Relaxed structures: MgZn2O3

Films of MgZn2O3 were cut with (010) or (110) faces. Each has the bulk's composition, and bare surfaces. Indices refer to the conventional cell of the ordered crystal (Cmc21). On the hexagonal axes of the simpler crystal in which Mg and Zn aren't told apart, (010) is of the type {10-10} and (110) is of the type {21-30}. The in-plane lattice was held at the bulk's, and all atoms relaxed.

The (010) surface of MgZn2O3 (Cmc21), 17.0 Å film, relaxed in PBE:
24
Lattice="5.2497 0 0 0 3.2958 0 0 0 28.1492" pbc="T T F"
O 3.259 1.648 6.578
Zn 5.086 1.648 6.843
Mg 2.646 0 7.359
O 0.669 0 7.461
O 3.255 0 9.322
Zn 0 0 9.401
O 0.635 1.648 10.314
Zn 2.655 1.648 10.265
Mg 0.024 1.648 12.211
O 3.275 1.648 12.18
O 0.629 0 13.123
Zn 2.636 0 13.123
Zn 0.012 0 15.027
O 3.254 0 15.027
Mg 2.649 1.648 15.938
O 0.65 1.648 15.969
O 3.26 1.648 17.835
Zn 0.03 1.648 17.884
Zn 2.624 0 18.748
O 0.63 0 18.827
O 3.294 0 20.689
Mg 0.021 0 20.79
Zn 2.461 1.648 21.307
O 0.634 1.648 21.571

The (110) surface of MgZn2O3 (Cmc21), 9.7 Å film, relaxed in PBE:
36
Lattice="5.2497 0 0 0 8.6728 0 0 0 21.9929" pbc="T T F"
O 0.65 6.799 6.458
Mg 2.541 6.689 6.634
O 3.28 4.95 6.891
Zn 5.135 5.2 7.121
O 0.647 1.263 7.634
Zn 0.029 8.117 7.772
Zn 2.492 1.139 7.916
O 3.257 8.029 7.88
Zn 2.645 4.305 8.617
O 0.647 4.322 8.693
Mg 0.019 2.473 9.011
O 3.286 2.466 9.074
O 0.66 7.442 9.675
Mg 2.661 7.415 9.726
Zn 0.034 5.606 10.128
O 3.274 5.57 10.083
O 0.63 1.9 10.84
Zn 2.64 1.867 10.914
Zn 0.015 0.011 11.079
O 3.255 8.652 11.153
Zn 2.659 4.946 11.865
O 0.65 4.981 11.91
Mg 0.037 3.137 12.267
O 3.285 3.109 12.317
O 0.661 8.086 12.919
Mg 2.644 8.078 12.982
O 3.272 6.229 13.3
Zn 0.02 6.247 13.376
Zn 5.117 0.739 14.077
O 0.633 2.523 14.113
Zn 2.654 2.434 14.221
O 3.272 0.616 14.359
Zn 2.51 5.352 14.872
O 0.655 5.602 15.102
Mg 5.166 3.862 15.359
O 3.275 3.752 15.535
